Trigonal BaLaZn2Si2 from first principles

The starting structure is a calculated one from the Open Quantum Materials Database.

How was it computed?
The geometry is from r2SCAN (our DFT code, 500 eV cutoff) under symmetry constraints. Values from the hybrid HSE06 (our DFT code) follow a separate relaxation.

Computing times, on virtual CPUs of a shared AMD EPYC server
Method | k-points | One run
r2SCAN (our DFT code) | 11×11×4 | 34 s on 1 CPU
LAK (VASP) | 11×11×4 | not given
rMS-RPBEl (VASP) | 11×11×4 | not given
HSE03 (our DFT code) | 9×9×3 | 36 s on 4 CPUs
HSE06 (our DFT code) | 9×9×3 | 36 s on 4 CPUs
One run is the wall time to compute the 6-atom cell from scratch, at fixed geometry with those k-points, plus any analysis of its bands, orbitals and charges, which differs between methods.

The plasma energy is the unscreened one, from the bands' slopes on the Fermi surface, which was sampled on a fine grid of its own, and not on the k-mesh. It is not the plasmon's energy, which is shifted by transitions between bands. Among metals that have been measured, Drude fits to optical data mostly come within 10% of such values for simple and noble metals. They are up to about 40% lower for transition metals and their compounds, and lower still for strongly correlated ones. The mean over directions is a root mean square, and can be far from the value in any one direction: here the values in the basal plane and along c differ by a factor of up to 2.5. The resistivity is only the part that phonons cause in a perfect, ordered crystal, by the Boltzmann equation with harmonic phonons and no thermal expansion. In tests, half of 74 compounds measured 1.1 to 2 times r2SCAN's value, or 1.2 to 2.1 times PBEsol's, in part from their defects. A quarter measured more, carbides often several times as much, and a few about a third less than was computed. The mean over directions is the inverse of the mean conductivity, and is near a polycrystal's value. HSE06 tends to make a metal's bands too wide and its moments too large, so a GGA is often nearer to measurement.

Where are the atoms?
Trigonal, P-3m1 (No. 164), with a = 4.271 Å, c = 9.352 Å
Si 2d (2/3, 1/3, 0.272)
Zn 2d (1/3, 2/3, 0.274)
Ba 1a (0, 0, 0)
La 1b (0, 0, 1/2)

What does the calculation predict?
Method | Formation energy (eV/atom) | Volume per atom (Å³) | Resistivity from phonons at 300 K (mean over directions), in μΩ cm | Drude plasma energy (mean over directions), in eV
r2SCAN | −0.596 | 24.62 | 89.9 | 2.41
HSE06 | −0.563 | 24.77 | n/a | n/a

It has no band gap in r2SCAN. It has none in HSE03 or HSE06 either.

What is known of its stability?
At 0 K, r2SCAN finds no imaginary vibration in a supercell of 192 atoms.